Relaxed structures: MgInAlO4

One point defect at a time was put into MgInAlO4: Al vacancy; Al interstitial; Cu interstitial. The perfect cell has 28 atoms. Its lattice was held, and the atoms relaxed.

A neutral Al vacancy in MgInAlO4 (R3m), 28-atom cell, spin-polarized, relaxed in PBE:
{"group": "R3m", "cell": {"a": 6.632, "c": 25.406}, "sites": [["Al", "9b", 0.1669, 0.3338, 0.5463], ["In", "3a", 0, 0, 0.9988], ["In", "9b", 0.1668, 0.3336, 0.3296], ["Mg", "3a", 0, 0, 0.785], ["Mg", "9b", 0.1683, 0.3367, 0.12], ["O", "3a", 0, 0, 0.1231], ["O", "3a", 0, 0, 0.29], ["O", "3a", 0, 0, 0.7058], ["O", "3a", 0, 0, 0.8771], ["O", "9b", 0.1675, 0.3351, 0.0402], ["O", "9b", 0.1678, 0.3355, 0.471], ["O", "9b", 0.1684, 0.3369, 0.6201], ["O", "9b", 0.1822, 0.3644, 0.209]]}

A neutral Al interstitial in MgInAlO4 (R3m), 28-atom cell, relaxed in PBE:
{"group": "R3m", "cell": {"a": 6.632, "c": 25.406}, "sites": [["Al", "3a", 0, 0, 0.0514], ["Al", "3a", 0, 0, 0.2177], ["Al", "9b", 0.0132, 0.5066, 0.2089], ["In", "3a", 0, 0, 0.9596], ["In", "9b", 0.1681, 0.3363, 0.3325], ["Mg", "3a", 0, 0, 0.7839], ["Mg", "9b", 0.1726, 0.3452, 0.1224], ["O", "3a", 0, 0, 0.1224], ["O", "3a", 0, 0, 0.2888], ["O", "3a", 0, 0, 0.7073], ["O", "3a", 0, 0, 0.8756], ["O", "9b", 0.0018, 0.5009, 0.7128], ["O", "9b", 0.0217, 0.5109, 0.8706], ["O", "9b", 0.0484, 0.5242, 0.2782], ["O", "9b", 0.1685, 0.3369, 0.4713]]}

A neutral Cu interstitial in MgInAlO4 (R3m), 28-atom cell, relaxed in PBE:
29
Lattice="5.7434 0 -3.316 -5.7434 0 -3.316 -1.9145 8.4687 -3.316" pbc="T T T"
O -2.873 7.288 -8.312
O -5.827 7.231 -6.816
O 0.034 3.566 -6.63
O -1.919 5.342 -6.642
Al -0.003 5.398 -6.585
Mg -1.901 3.229 -6.527
O -0.083 7.231 -6.492
O 1.013 0.977 -4.996
Mg -4.851 3.016 -4.996
Mg 1.005 2.979 -4.996
O 2.933 3.531 -4.996
O -3.003 3.642 -4.996
O 1.02 5.324 -4.996
Al 2.891 5.443 -4.996
O -4.859 5.5 -4.996
Al -2.887 5.463 -4.996
O -2.837 7.274 -4.996
In -4.966 7.84 -4.996
O -1.833 1.235 -3.536
Mg -1.901 3.229 -3.464
O 0.034 3.566 -3.362
Al -0.003 5.398 -3.407
In -0.033 0.006 -3.342
In 5.711 0.006 -3.333
O -1.919 5.342 -3.349
O 3.911 1.235 -3.14
In 2.86 0.023 -1.68
O 0.932 1.06 -1.68
Cu -2.077 1.53 -1.68
